Relaxed structures: Ge2Sc2Te5

The Ge and Sc atoms of Ge2Sc2Te5 were arranged in different patterns on the sites that they share. All patterns used one cell of 18 atoms with 8 of these sites, and the atoms and the lattice relaxed.

Ge2Sc2Te5 (P3m1), relaxed in rev-vdW-DF2 (VASP):
{"group": "P3m1", "cell": {"a": 4.089, "c": 17.767}, "sites": [["Ge", "1a", 0, 0, 0.1173], ["Ge", "1c", "2/3", "1/3", 0.3339], ["Sc", "1b", "1/3", "2/3", 0.889], ["Sc", "1c", "2/3", "1/3", 0.6806], ["Te", "1a", 0, 0, 0.4171], ["Te", "1a", 0, 0, 0.7864], ["Te", "1b", "1/3", "2/3", 0.2025], ["Te", "1b", "1/3", "2/3", 0.5918], ["Te", "1c", "2/3", "1/3", 0.9813]]}
